Sn3Pb4Si3 (Imm2)

Sn3Pb4Si3 was modelled from Sn3Ge4Si3 (Imm2; itself made from Ge by substitution) by replacing Ge by Pb.

The geometry is from r2SCAN (VASP, 520 eV cutoff) under symmetry constraints. Values from the machine-learned potential PET-OMAD-S follow a separate relaxation.

Computing times, on virtual CPUs of a shared AMD EPYC server
Method | k-points | One run
r2SCAN (VASP) | 7×7×7 | 2.9 min on 12 CPUs
HSE06 (VASP) | 4×4×4 | 31 min on 16 CPUs
PET-OMAD-S | n/a | under 1 s on 1 CPU
One run is the wall time to compute the 10-atom cell from scratch, at fixed geometry with those k-points, plus any analysis of its bands, orbitals and charges, which differs between methods.

The density of states is a broadened average over interpolated bands, and can be 20% or more from the value at the Fermi level itself.

Orthorhombic, Imm2 (No. 44), with a = 4.446 Å, b = 4.476 Å, c = 32.751 Å
Si 2b (0, 1/2, 0.0472), 2b (0, 1/2, 0.2456), 2b (0, 1/2, 0.4585)
Pb 2b (1/2, 0, 0.1462), 2a (0, 0, 0.7931), 2b (1/2, 0, 0.3517), 2a (0, 0, 0.4117)
Sn 2a (0, 0, 0.0029), 2a (0, 0, 0.5913), 2a (0, 0, 0.2019)

At 0 K, PET-OMAD-S finds no imaginary vibration in a supercell of 40 atoms. In r2SCAN it is unstable against its elements.

Property | Method and value
Formation energy (eV/atom) | r2SCAN gives 0.261, PET-OMAD-S gives 0.266
Volume per atom (Å³) | r2SCAN gives 32.58, PET-OMAD-S gives 32.15
Bulk modulus (GPa) | PET-OMAD-S gives 42
Density of states at E_F (states/eV per atom) | r2SCAN gives 0.17

It has no band gap in r2SCAN.